Relaxed structures: Ag3Al5

In Ag3Al5, every Ag atom was replaced by Cu, Ru or Ir. Each began in the structure of Ag3Al5, and the atoms and the lattice relaxed within its symmetry.

Ag3Al5 (P2/m), relaxed in rev-vdW-DF2 (VASP):
{"group": "P2/m", "cell": {"a": 6.642, "b": 3.038, "c": 6.951, "beta": 107.84}, "sites": [["Ag", "1a", 0, 0, 0], ["Ag", "2n", 0.1358, 0.5, 0.3794], ["Al", "1g", 0.5, 0, 0.5], ["Al", "2m", 0.2421, 0, 0.7457], ["Al", "2n", 0.3721, 0.5, 0.1211]]}

Ag3Al5 (P2/m), relaxed in r2SCAN+SOC (our DFT code):
{"group": "P2/m", "cell": {"a": 6.676, "b": 2.98, "c": 6.927, "beta": 107.99}, "sites": [["Ag", "1a", 0, 0, 0], ["Ag", "2n", 0.1363, 0.5, 0.3813], ["Al", "1g", 0.5, 0, 0.5], ["Al", "2m", 0.2451, 0, 0.7496], ["Al", "2n", 0.3728, 0.5, 0.121]]}

Ag3Al5 (P2/m), relaxed in MS-PBEl (VASP):
{"group": "P2/m", "cell": {"a": 6.613, "b": 3.033, "c": 6.946, "beta": 107.97}, "sites": [["Ag", "1a", 0, 0, 0], ["Ag", "2n", 0.1372, 0.5, 0.3798], ["Al", "1g", 0.5, 0, 0.5], ["Al", "2m", 0.239, 0, 0.7428], ["Al", "2n", 0.3711, 0.5, 0.1197]]}

Ag3Al5 (P2/m), relaxed in HSE06 (our DFT code):
{"group": "P2/m", "cell": {"a": 6.586, "b": 2.921, "c": 7.282, "beta": 106.96}, "sites": [["Ag", "1a", 0, 0, 0], ["Ag", "2n", 0.1309, 0.5, 0.3755], ["Al", "1g", 0.5, 0, 0.5], ["Al", "2m", 0.2452, 0, 0.7471], ["Al", "2n", 0.3769, 0.5, 0.1263]]}

Ag3Al5 (P2/m), relaxed in HSE12s+SOC (our DFT code):
{"group": "P2/m", "cell": {"a": 6.604, "b": 2.918, "c": 7.285, "beta": 106.95}, "sites": [["Ag", "1a", 0, 0, 0], ["Ag", "2n", 0.1301, 0.5, 0.3751], ["Al", "1g", 0.5, 0, 0.5], ["Al", "2m", 0.2465, 0, 0.748], ["Al", "2n", 0.3774, 0.5, 0.1266]]}

Ag3Al5 (P2/m), relaxed in vdW-DF2 (SIESTA):
{"group": "P2/m", "cell": {"a": 6.818, "b": 3.145, "c": 7.204, "beta": 107.38}, "sites": [["Ag", "1a", 0, 0, 0], ["Ag", "2n", 0.1355, 0.5, 0.3782], ["Al", "1g", 0.5, 0, 0.5], ["Al", "2m", 0.2464, 0, 0.7484], ["Al", "2n", 0.3743, 0.5, 0.1218]]}

Cu3Al5 (P2/m), relaxed in r2SCAN (our DFT code):
{"group": "P2/m", "cell": {"a": 6.289, "b": 2.857, "c": 6.573, "beta": 108.65}, "sites": [["Al", "1g", 0.5, 0, 0.5], ["Al", "2m", 0.2205, 0, 0.7315], ["Al", "2n", 0.3597, 0.5, 0.1166], ["Cu", "1a", 0, 0, 0], ["Cu", "2n", 0.1343, 0.5, 0.3766]]}

Cu3Al5 (P2/m), relaxed in PBEsol (our DFT code):
{"group": "P2/m", "cell": {"a": 6.273, "b": 2.867, "c": 6.571, "beta": 108.52}, "sites": [["Al", "1g", 0.5, 0, 0.5], ["Al", "2m", 0.2186, 0, 0.73], ["Al", "2n", 0.3584, 0.5, 0.1159], ["Cu", "1a", 0, 0, 0], ["Cu", "2n", 0.1345, 0.5, 0.3765]]}

Cu3Al5 (P2/m), relaxed in r2SCAN+SOC (our DFT code):
{"group": "P2/m", "cell": {"a": 6.289, "b": 2.858, "c": 6.571, "beta": 108.65}, "sites": [["Al", "1g", 0.5, 0, 0.5], ["Al", "2m", 0.2204, 0, 0.7315], ["Al", "2n", 0.3596, 0.5, 0.1164], ["Cu", "1a", 0, 0, 0], ["Cu", "2n", 0.1344, 0.5, 0.3768]]}

Cu3Al5 (P2/m), relaxed in HSE06 (our DFT code):
{"group": "P2/m", "cell": {"a": 6.247, "b": 2.809, "c": 6.899, "beta": 107.39}, "sites": [["Al", "1g", 0.5, 0, 0.5], ["Al", "2m", 0.2227, 0, 0.7355], ["Al", "2n", 0.3623, 0.5, 0.1215], ["Cu", "1a", 0, 0, 0], ["Cu", "2n", 0.1353, 0.5, 0.3821]]}

Cu3Al5 (P2/m), relaxed in HSE12s+SOC (our DFT code):
{"group": "P2/m", "cell": {"a": 6.269, "b": 2.804, "c": 6.924, "beta": 107.47}, "sites": [["Al", "1g", 0.5, 0, 0.5], ["Al", "2m", 0.2245, 0, 0.7368], ["Al", "2n", 0.3635, 0.5, 0.1221], ["Cu", "1a", 0, 0, 0], ["Cu", "2n", 0.1346, 0.5, 0.3815]]}

Cu3Al5 (P2/m), relaxed in vdW-DF2 (SIESTA):
{"group": "P2/m", "cell": {"a": 6.39, "b": 2.988, "c": 6.752, "beta": 107.63}, "sites": [["Al", "1g", 0.5, 0, 0.5], ["Al", "2m", 0.2207, 0, 0.7326], ["Al", "2n", 0.3586, 0.5, 0.1169], ["Cu", "1a", 0, 0, 0], ["Cu", "2n", 0.1343, 0.5, 0.3797]]}

Ru3Al5 (P2/m), relaxed in PBEsol (our DFT code):
{"group": "P2/m", "cell": {"a": 6.579, "b": 2.892, "c": 6.608, "beta": 105.84}, "sites": [["Al", "1g", 0.5, 0, 0.5], ["Al", "2m", 0.3106, 0, 0.8439], ["Al", "2n", 0.0702, 0.5, 0.3291], ["Ru", "1a", 0, 0, 0], ["Ru", "2n", 0.3784, 0.5, 0.1789]]}

Ru3Al5 (P2/m), relaxed in r2SCAN+SOC (our DFT code):
{"group": "P2/m", "cell": {"a": 6.583, "b": 2.901, "c": 6.652, "beta": 104.94}, "sites": [["Al", "1g", 0.5, 0, 0.5], ["Al", "2m", 0.3145, 0, 0.8502], ["Al", "2n", 0.0636, 0.5, 0.3244], ["Ru", "1a", 0, 0, 0], ["Ru", "2n", 0.3787, 0.5, 0.1823]]}

Ru3Al5 (P2/m), relaxed in HSE06 (our DFT code):
{"group": "P2/m", "cell": {"a": 6.576, "b": 2.895, "c": 6.619, "beta": 105.02}, "sites": [["Al", "1g", 0.5, 0, 0.5], ["Al", "2m", 0.3134, 0, 0.8508], ["Al", "2n", 0.0691, 0.5, 0.3237], ["Ru", "1a", 0, 0, 0], ["Ru", "2n", 0.3814, 0.5, 0.182]]}

Ru3Al5 (P2/m), relaxed in HSE12s+SOC (our DFT code):
{"group": "P2/m", "cell": {"a": 6.557, "b": 2.886, "c": 6.606, "beta": 105.0}, "sites": [["Al", "1g", 0.5, 0, 0.5], ["Al", "2m", 0.3134, 0, 0.8508], ["Al", "2n", 0.0698, 0.5, 0.3234], ["Ru", "1a", 0, 0, 0], ["Ru", "2n", 0.3816, 0.5, 0.1816]]}

Ru3Al5 (P2/m), relaxed in vdW-DF2 (SIESTA):
{"group": "P2/m", "cell": {"a": 6.784, "b": 2.997, "c": 6.888, "beta": 102.23}, "sites": [["Al", "1g", 0.5, 0, 0.5], ["Al", "2m", 0.3209, 0, 0.8603], ["Al", "2n", 0.0487, 0.5, 0.32], ["Ru", "1a", 0, 0, 0], ["Ru", "2n", 0.3777, 0.5, 0.1897]]}

Ir3Al5 (P2/m), relaxed in PBEsol (our DFT code):
{"group": "P2/m", "cell": {"a": 6.589, "b": 2.883, "c": 6.722, "beta": 101.6}, "sites": [["Al", "1g", 0.5, 0, 0.5], ["Al", "2m", 0.3149, 0, 0.8538], ["Al", "2n", 0.0564, 0.5, 0.3227], ["Ir", "1a", 0, 0, 0], ["Ir", "2n", 0.3858, 0.5, 0.1894]]}

Ir3Al5 (P2/m), relaxed in rev-vdW-DF2 (VASP):
{"group": "P2/m", "cell": {"a": 6.636, "b": 2.911, "c": 6.745, "beta": 100.94}, "sites": [["Al", "1g", 0.5, 0, 0.5], ["Al", "2m", 0.3162, 0, 0.8568], ["Al", "2n", 0.0545, 0.5, 0.3215], ["Ir", "1a", 0, 0, 0], ["Ir", "2n", 0.3876, 0.5, 0.1917]]}

Ir3Al5 (P2/m), relaxed in r2SCAN+SOC (our DFT code):
{"group": "P2/m", "cell": {"a": 6.61, "b": 2.892, "c": 6.742, "beta": 100.66}, "sites": [["Al", "1g", 0.5, 0, 0.5], ["Al", "2m", 0.3184, 0, 0.8597], ["Al", "2n", 0.0516, 0.5, 0.3195], ["Ir", "1a", 0, 0, 0], ["Ir", "2n", 0.3868, 0.5, 0.1924]]}

Ir3Al5 (P2/m), relaxed in MS-PBEl (VASP):
{"group": "P2/m", "cell": {"a": 6.605, "b": 2.883, "c": 6.742, "beta": 101.7}, "sites": [["Al", "1g", 0.5, 0, 0.5], ["Al", "2m", 0.3151, 0, 0.8541], ["Al", "2n", 0.0566, 0.5, 0.3234], ["Ir", "1a", 0, 0, 0], ["Ir", "2n", 0.3843, 0.5, 0.1885]]}

Ir3Al5 (P2/m), relaxed in HSE06 (our DFT code):
{"group": "P2/m", "cell": {"a": 6.598, "b": 2.891, "c": 6.714, "beta": 100.91}, "sites": [["Al", "1g", 0.5, 0, 0.5], ["Al", "2m", 0.3162, 0, 0.8579], ["Al", "2n", 0.0563, 0.5, 0.3204], ["Ir", "1a", 0, 0, 0], ["Ir", "2n", 0.3891, 0.5, 0.1905]]}

Ir3Al5 (P2/m), relaxed in HSE12s+SOC (our DFT code):
{"group": "P2/m", "cell": {"a": 6.583, "b": 2.881, "c": 6.702, "beta": 100.94}, "sites": [["Al", "1g", 0.5, 0, 0.5], ["Al", "2m", 0.3158, 0, 0.8574], ["Al", "2n", 0.0569, 0.5, 0.3206], ["Ir", "1a", 0, 0, 0], ["Ir", "2n", 0.3894, 0.5, 0.19]]}

Ir3Al5 (P2/m), relaxed in vdW-DF2 (SIESTA):
{"group": "P2/m", "cell": {"a": 6.875, "b": 3.019, "c": 6.897, "beta": 98.23}, "sites": [["Al", "1g", 0.5, 0, 0.5], ["Al", "2m", 0.1291, 0, 0.6779], ["Al", "2n", 0.3162, 0.5, 0.0487], ["Ir", "1a", 0, 0, 0], ["Ir", "2n", 0.1989, 0.5, 0.3932]]}

Ir3Al5 (P2/m), held on the lattice of Ag3Al5, relaxed in r2SCAN (our DFT code):
{"group": "P2/m", "cell": {"a": 6.679, "b": 2.986, "c": 6.915, "beta": 108.0}, "sites": [["Al", "1g", 0.5, 0, 0.5], ["Al", "2m", 0.1543, 0, 0.6948], ["Al", "2n", 0.3236, 0.5, 0.0768], ["Ir", "1a", 0, 0, 0], ["Ir", "2n", 0.184, 0.5, 0.3998]]}

Ir3Al5 (P2/m), held on the lattice of Ag3Al5, relaxed in PBEsol (our DFT code):
{"group": "P2/m", "cell": {"a": 6.616, "b": 3.0, "c": 6.902, "beta": 108.07}, "sites": [["Al", "1g", 0.5, 0, 0.5], ["Al", "2m", 0.1623, 0, 0.6976], ["Al", "2n", 0.3298, 0.5, 0.083], ["Ir", "1a", 0, 0, 0], ["Ir", "2n", 0.1789, 0.5, 0.3947]]}

Ir3Al5 (P2/m), held on the lattice of Ag3Al5, relaxed in r2SCAN+SOC (our DFT code):
{"group": "P2/m", "cell": {"a": 6.676, "b": 2.98, "c": 6.927, "beta": 108.0}, "sites": [["Al", "1g", 0.5, 0, 0.5], ["Al", "2m", 0.1561, 0, 0.6953], ["Al", "2n", 0.325, 0.5, 0.0775], ["Ir", "1a", 0, 0, 0], ["Ir", "2n", 0.1828, 0.5, 0.3985]]}

Ir3Al5 (P2/m), held on the lattice of Ag3Al5, relaxed in HSE06 (our DFT code):
{"group": "P2/m", "cell": {"a": 6.586, "b": 2.92, "c": 7.285, "beta": 106.93}, "sites": [["Al", "1g", 0.5, 0, 0.5], ["Al", "2m", 0.1577, 0, 0.6929], ["Al", "2n", 0.3264, 0.5, 0.0809], ["Ir", "1a", 0, 0, 0], ["Ir", "2n", 0.1786, 0.5, 0.3975]]}

Ir3Al5 (P2/m), held on the lattice of Ag3Al5, relaxed in HSE12s+SOC (our DFT code):
{"group": "P2/m", "cell": {"a": 6.602, "b": 2.918, "c": 7.289, "beta": 106.93}, "sites": [["Al", "1g", 0.5, 0, 0.5], ["Al", "2m", 0.1563, 0, 0.6935], ["Al", "2n", 0.3245, 0.5, 0.086], ["Ir", "1a", 0, 0, 0], ["Ir", "2n", 0.179, 0.5, 0.4018]]}

Ir3Al5 (P2/m), held on the lattice of Ag3Al5, relaxed in vdW-DF2 (SIESTA):
{"group": "P2/m", "cell": {"a": 6.814, "b": 3.145, "c": 7.208, "beta": 107.36}, "sites": [["Al", "1g", 0.5, 0, 0.5], ["Al", "2m", 0.1404, 0, 0.6922], ["Al", "2n", 0.3181, 0.5, 0.0722], ["Ir", "1a", 0, 0, 0], ["Ir", "2n", 0.1904, 0.5, 0.4121]]}
